Computed properties of Na3CrO4 (I-42m)

Na3CrO4 was derived from K3CrO4 (I-42m) by replacing K by Na.

VASP relaxed the cell in PBEsol, with PBE PAW potentials (O, Na_pv, Cr_pv), a 520 eV cutoff, Gaussian smearing of 0.1 eV. That geometry also served for LDA+U (GPAW; U = 3.7 eV on Cr 3d). A copy was also relaxed with the machine-learned potential CHGNet 0.3.0.

Computing times, on virtual CPUs of a shared Intel Xeon server
Method | k-points | One run
PBEsol (VASP) | 8×8×8 | not given
LDA+U (GPAW) | 8×8×8 | 4.9 min on 4 CPUs
MGGAC (VASP) | 8×8×8 | not given
HSE06 (VASP) | 4×4×4 | not given
CHGNet 0.3.0 | n/a | under 1 s on 1 CPU
One run is the wall time to compute the 8-atom cell from scratch, at fixed geometry with those k-points, plus any analysis of its bands, orbitals and charges, which differs between methods.

A machine-learned potential finds that this structure, once disturbed, distorts and gains at least 37 meV per atom. Bulk Na3CrO4 was computed with parallel spins. At its relaxed geometry under PBEsol, one antiparallel start ends about 30 meV per magnetic atom higher, and no other order was tried.

The crystal is tetragonal (I-42m). Its primitive cell in fractional coordinates:
a, b, c = 5.232, 5.232, 5.232 Å; α, β, γ = 112.72°, 112.72°, 103.15°
O 0.5244 0.5244 0.3438
O 0.4756 0.8194 0
O 0.1806 0.1806 0.6562
O 0.8194 0.4756 0
Na 0 0 0
Na 0.75 0.25 0.5
Na 0.25 0.75 0.5
Cr 0.5 0.5 0

At 0 K, CHGNet 0.3.0 finds it unstable, with imaginary vibration in a supercell of 64 atoms (down to 57i cm⁻¹).

Method | Band gap (eV) | Formation energy (eV/atom) | Spin moment per atom (μB) | Volume per atom (Å³)
PBEsol | 0.00 | −1.834 | 0.13 | 13.66
LDA+U | 1.17 | n/a | 0.12 | n/a
CHGNet 0.3.0 | n/a | n/a | n/a | 14.37

It has no band gap in PBEsol, and the states at the Fermi level are mainly Cr d and O p. PBEsol+DMFT in the program w2dynamics has no result, as its self-consistent loop didn't settle.